Relaxed structures: CuSbS2

In CuSbS2, one Cu atom in 8 was replaced by Ti or V. All runs used one cell of 32 atoms, in which the atoms and the lattice relaxed.

Ti substituting for Cu in CuSbS2 (Pnma), 1 in 8, spin-polarized, relaxed in r2SCAN:
32
Lattice="-6.183 3.8054 -0.0829 6.183 3.8054 0.0829 -0.1933 -3.8054 -14.3128" pbc="T T T"
Sb 1.475 0.951 -13.367
Sb -4.675 0.951 -13.34
S -0.97 0.951 -12.966
S -0.891 -2.854 -12.807
Cu -1.729 -0.932 -11.826
Cu -1.729 2.834 -11.826
S 2.16 -0.926 -11.688
S 2.16 2.828 -11.688
S -0.963 -0.927 -9.667
S -0.963 2.83 -9.667
Cu 1.323 -0.931 -9.557
Cu 1.323 2.834 -9.557
S -4.11 0.951 -8.591
S 2.132 0.951 -8.482
Sb -1.662 0.951 -8.17
Sb 4.532 0.951 -7.815
Sb 1.066 -0.884 -6.27
Sb 1.066 2.787 -6.27
S -2.393 2.983 -5.806
S 3.79 2.725 -5.723
Ti -1.377 0.951 -5.27
Cu -1.569 4.757 -4.582
S 0.706 4.757 -4.624
S 0.9 0.951 -4.47
S -2.229 0.951 -2.829
Cu 1.676 4.757 -2.567
S -2.307 4.757 -2.471
Cu 1.606 0.951 -2.288
S 0.839 2.91 -1.416
S 0.839 6.603 -1.416
Sb -1.559 2.797 -0.995
Sb 4.624 2.911 -0.912

Ti substituting for Cu in CuSbS2 (Pnma), 1 in 8, spin-polarized, relaxed in PBEsol:
32
Lattice="-6.1254 3.7661 -0.0945 6.1254 3.7661 0.0945 -0.2228 -3.7661 -13.9703" pbc="T T T"
Sb -4.569 0.942 -13.152
Sb 1.526 0.942 -13.147
S -0.993 0.942 -12.714
S -0.907 -2.825 -12.585
Cu -1.742 -0.933 -11.603
Cu -1.742 2.816 -11.603
S 2.128 -0.924 -11.421
S 2.128 2.807 -11.421
S -0.957 -0.929 -9.479
S -0.957 2.812 -9.479
Cu 1.296 -0.927 -9.328
Cu 1.296 2.81 -9.328
S -4.109 0.942 -8.335
S 2.075 0.942 -8.265
Sb -1.606 0.942 -7.916
Sb 4.545 0.942 -7.639
Sb 1.038 -0.902 -6.192
Sb 1.038 2.785 -6.192
S -2.398 2.94 -5.679
S 3.727 2.709 -5.584
Ti -1.425 0.942 -5.048
Cu -1.564 4.708 -4.497
S 0.686 4.708 -4.486
S 0.829 0.942 -4.349
S -2.238 0.942 -2.719
S -2.307 4.708 -2.41
Cu 1.632 4.708 -2.446
Cu 1.574 0.942 -2.219
S 0.829 2.871 -1.312
S 0.829 6.544 -1.312
Sb -1.614 2.788 -0.833
Sb 4.511 2.861 -0.739

V substituting for Cu in CuSbS2 (Pnma), 1 in 8, spin-polarized, relaxed in r2SCAN:
32
Lattice="-6.1566 3.7918 -0.0585 6.1566 3.7918 0.0585 -0.1341 -3.7918 -14.4309" pbc="T T T"
Sb -4.599 0.948 -13.469
Sb 1.531 0.948 -13.454
S -0.844 -2.844 -12.966
S -0.889 0.948 -13.026
Cu -1.658 -0.947 -11.932
Cu -1.658 2.843 -11.932
S 2.211 -0.941 -11.803
S 2.211 2.837 -11.803
S -0.886 -0.942 -9.783
S -0.886 2.837 -9.783
Cu 1.401 -0.949 -9.665
Cu 1.401 2.845 -9.665
S -4.012 0.948 -8.585
S 2.187 0.948 -8.602
Sb -1.543 0.948 -8.149
Sb 4.615 0.948 -8.079
Sb -4.965 2.849 -6.388
Sb 1.191 2.838 -6.329
S 3.759 2.812 -5.774
S -2.397 2.876 -5.832
V -1.439 0.948 -4.957
Cu -1.625 4.74 -4.719
S 0.679 4.74 -4.67
S 0.879 0.948 -4.549
S -2.295 0.948 -2.719
Cu 1.583 4.74 -2.582
S -2.289 4.74 -2.542
Cu 1.597 0.948 -2.368
S 0.805 2.881 -1.436
S 0.805 6.599 -1.436
Sb -1.586 2.823 -0.977
Sb 4.571 2.865 -0.919

V substituting for Cu in CuSbS2 (Pnma), 1 in 8, spin-polarized, relaxed in PBEsol:
32
Lattice="-6.0982 3.7657 -0.0727 6.0982 3.7657 0.0727 -0.1706 -3.7657 -13.9619" pbc="T T T"
Sb -4.518 0.941 -13.116
Sb 1.525 0.941 -13.137
S -0.95 0.941 -12.696
S -0.847 -2.824 -12.551
Cu -1.671 -0.93 -11.586
Cu -1.671 2.813 -11.586
S 2.168 -0.923 -11.418
S 2.168 2.806 -11.418
S -0.911 -0.926 -9.454
S -0.911 2.809 -9.454
Cu 1.34 -0.923 -9.326
Cu 1.34 2.806 -9.326
S -4.03 0.941 -8.297
S 2.124 0.941 -8.261
Sb -1.542 0.941 -7.849
Sb 4.582 0.941 -7.626
Sb 1.094 -0.923 -6.19
Sb 1.094 2.805 -6.19
S 3.719 2.753 -5.57
S -2.38 2.896 -5.643
V -1.416 0.941 -4.987
Cu -1.591 4.707 -4.506
S 0.662 4.707 -4.494
S 0.799 0.941 -4.381
S -2.224 0.941 -2.78
Cu 1.628 4.707 -2.464
S -2.301 4.707 -2.402
Cu 1.554 0.941 -2.256
S 0.825 2.872 -1.335
S 0.825 6.543 -1.335
Sb -1.606 2.756 -0.879
Sb 4.492 2.892 -0.806
